Relaxed structures: CuWS4

Hydrostatic pressure was applied to CuWS4. The atoms and the lattice relaxed at each pressure.

CuWS4 (P2/c), unstable to distortion according to a learned potential, relaxed in r2SCAN+SOC (our DFT code):
{"group": "P2/c", "cell": {"a": 5.332, "b": 7.049, "c": 5.884, "beta": 91.39}, "sites": [["Cu", "2e", 0, 0.1705, 0.75], ["S", "4g", 0.2374, 0.122, 0.0835], ["S", "4g", 0.2577, 0.3972, 0.5703], ["W", "2f", 0.5, 0.329, 0.25]]}

CuWS4 (P2/c), unstable to distortion according to a learned potential, relaxed in WC (SIESTA) (doubtful: it relaxed to a cell whose proportions differ from the given one's by over 8%):
{"group": "P2/c", "cell": {"a": 4.99, "b": 6.866, "c": 5.966, "beta": 91.45}, "sites": [["Cu", "2e", 0, 0.1396, 0.75], ["S", "4g", 0.2138, 0.4031, 0.5599], ["S", "4g", 0.2853, 0.1084, 0.063], ["W", "2f", 0.5, 0.3616, 0.25]]}

CuWS4 (P2/c), at 2 GPa, relaxed in r2SCAN (our DFT code):
{"group": "P2/c", "cell": {"a": 5.264, "b": 6.947, "c": 5.871, "beta": 90.95}, "sites": [["Cu", "2e", 0, 0.162, 0.75], ["S", "4g", 0.2409, 0.1185, 0.0827], ["S", "4g", 0.2508, 0.3967, 0.571], ["W", "2f", 0.5, 0.3326, 0.25]]}

CuWS4 (P2/c), at 2 GPa, relaxed in PBEsol (our DFT code):
{"group": "P2/c", "cell": {"a": 4.978, "b": 6.684, "c": 5.85, "beta": 92.04}, "sites": [["Cu", "2e", 0, 0.1303, 0.75], ["S", "4g", 0.2047, 0.3972, 0.5585], ["S", "4g", 0.2929, 0.1071, 0.0589], ["W", "2f", 0.5, 0.3766, 0.25]]}

CuWS4 (P2/c), at 2 GPa, relaxed in r2SCAN+SOC (our DFT code):
{"group": "P2/c", "cell": {"a": 5.262, "b": 6.948, "c": 5.871, "beta": 90.96}, "sites": [["Cu", "2e", 0, 0.1619, 0.75], ["S", "4g", 0.2411, 0.1184, 0.0827], ["S", "4g", 0.2509, 0.3968, 0.571], ["W", "2f", 0.5, 0.3327, 0.25]]}

CuWS4 (P2/c), at 2 GPa, relaxed in HSE06 (our DFT code):
{"group": "P2/c", "cell": {"a": 5.279, "b": 7.102, "c": 5.822, "beta": 91.78}, "sites": [["Cu", "2e", 0, 0.1803, 0.75], ["S", "4g", 0.2362, 0.1233, 0.083], ["S", "4g", 0.2594, 0.4024, 0.5686], ["W", "2f", 0.5, 0.3256, 0.25]]}

CuWS4 (P2/c), at 2 GPa, relaxed in HISS+SOC (our DFT code):
{"group": "P2/c", "cell": {"a": 5.307, "b": 7.204, "c": 5.785, "beta": 92.81}, "sites": [["Cu", "2e", 0, 0.1966, 0.75], ["S", "4g", 0.2346, 0.1282, 0.0815], ["S", "4g", 0.2671, 0.4034, 0.5672], ["W", "2f", 0.5, 0.323, 0.25]]}

CuWS4 (P2/c), at 2 GPa, relaxed in WC (SIESTA):
{"group": "P2/c", "cell": {"a": 4.978, "b": 6.719, "c": 5.921, "beta": 91.75}, "sites": [["Cu", "2e", 0, 0.1298, 0.75], ["S", "4g", 0.2057, 0.3991, 0.5575], ["S", "4g", 0.296, 0.1064, 0.0579], ["W", "2f", 0.5, 0.373, 0.25]]}

CuWS4 (P2/c), at 4 GPa, relaxed in r2SCAN (our DFT code):
{"group": "P2/c", "cell": {"a": 5.193, "b": 6.879, "c": 5.854, "beta": 90.84}, "sites": [["Cu", "2e", 0, 0.1559, 0.75], ["S", "4g", 0.2434, 0.3966, 0.5707], ["S", "4g", 0.2461, 0.1162, 0.0804], ["W", "2f", 0.5, 0.3379, 0.25]]}

CuWS4 (P2/c), at 4 GPa, relaxed in PBEsol (our DFT code):
{"group": "P2/c", "cell": {"a": 4.949, "b": 6.602, "c": 5.821, "beta": 92.16}, "sites": [["Cu", "2e", 0, 0.126, 0.75], ["S", "4g", 0.1999, 0.3952, 0.5564], ["S", "4g", 0.2991, 0.1048, 0.0558], ["W", "2f", 0.5, 0.3813, 0.25]]}

CuWS4 (P2/c), at 4 GPa, relaxed in r2SCAN+SOC (our DFT code):
{"group": "P2/c", "cell": {"a": 5.19, "b": 6.88, "c": 5.854, "beta": 90.85}, "sites": [["Cu", "2e", 0, 0.1558, 0.75], ["S", "4g", 0.2435, 0.3967, 0.5707], ["S", "4g", 0.2462, 0.1162, 0.0804], ["W", "2f", 0.5, 0.3381, 0.25]]}

CuWS4 (P2/c), at 4 GPa, relaxed in HSE06 (our DFT code):
{"group": "P2/c", "cell": {"a": 5.197, "b": 6.991, "c": 5.812, "beta": 91.18}, "sites": [["Cu", "2e", 0, 0.1696, 0.75], ["S", "4g", 0.2411, 0.1187, 0.0815], ["S", "4g", 0.2505, 0.4024, 0.5689], ["W", "2f", 0.5, 0.3293, 0.25]]}

CuWS4 (P2/c), at 4 GPa, relaxed in HISS+SOC (our DFT code):
{"group": "P2/c", "cell": {"a": 5.222, "b": 7.044, "c": 5.776, "beta": 91.73}, "sites": [["Cu", "2e", 0, 0.18, 0.75], ["S", "4g", 0.2384, 0.1215, 0.0818], ["S", "4g", 0.2577, 0.4031, 0.5685], ["W", "2f", 0.5, 0.3251, 0.25]]}

CuWS4 (P2/c), at 4 GPa, relaxed in WC (SIESTA):
{"group": "P2/c", "cell": {"a": 4.959, "b": 6.628, "c": 5.886, "beta": 91.89}, "sites": [["Cu", "2e", 0, 0.1242, 0.75], ["S", "4g", 0.2011, 0.3964, 0.5557], ["S", "4g", 0.302, 0.1045, 0.0548], ["W", "2f", 0.5, 0.3789, 0.25]]}

CuWS4 (P2/c), at 6 GPa, relaxed in r2SCAN (our DFT code):
{"group": "P2/c", "cell": {"a": 5.103, "b": 6.815, "c": 5.833, "beta": 91.2}, "sites": [["Cu", "2e", 0, 0.1474, 0.75], ["S", "4g", 0.2315, 0.3962, 0.5686], ["S", "4g", 0.2571, 0.1141, 0.0755], ["W", "2f", 0.5, 0.3498, 0.25]]}

CuWS4 (P2/c), at 6 GPa, relaxed in PBEsol (our DFT code):
{"group": "P2/c", "cell": {"a": 4.92, "b": 6.529, "c": 5.8, "beta": 92.23}, "sites": [["Cu", "2e", 0, 0.1225, 0.75], ["S", "4g", 0.1962, 0.3935, 0.5544], ["S", "4g", 0.3044, 0.1027, 0.0528], ["W", "2f", 0.5, 0.3848, 0.25]]}

CuWS4 (P2/c), at 6 GPa, relaxed in r2SCAN+SOC (our DFT code):
{"group": "P2/c", "cell": {"a": 5.103, "b": 6.817, "c": 5.833, "beta": 91.18}, "sites": [["Cu", "2e", 0, 0.1477, 0.75], ["S", "4g", 0.232, 0.3964, 0.5687], ["S", "4g", 0.2566, 0.1141, 0.0758], ["W", "2f", 0.5, 0.3494, 0.25]]}

CuWS4 (P2/c), at 6 GPa, relaxed in HISS+SOC (our DFT code):
{"group": "P2/c", "cell": {"a": 5.156, "b": 6.965, "c": 5.764, "beta": 91.33}, "sites": [["Cu", "2e", 0, 0.1723, 0.75], ["S", "4g", 0.2424, 0.1184, 0.0802], ["S", "4g", 0.2507, 0.4031, 0.5687], ["W", "2f", 0.5, 0.3282, 0.25]]}

CuWS4 (P2/c), at 6 GPa, relaxed in WC (SIESTA):
{"group": "P2/c", "cell": {"a": 4.934, "b": 6.557, "c": 5.86, "beta": 91.92}, "sites": [["Cu", "2e", 0, 0.1205, 0.75], ["S", "4g", 0.1974, 0.3947, 0.5541], ["S", "4g", 0.3066, 0.1029, 0.052], ["W", "2f", 0.5, 0.3826, 0.25]]}
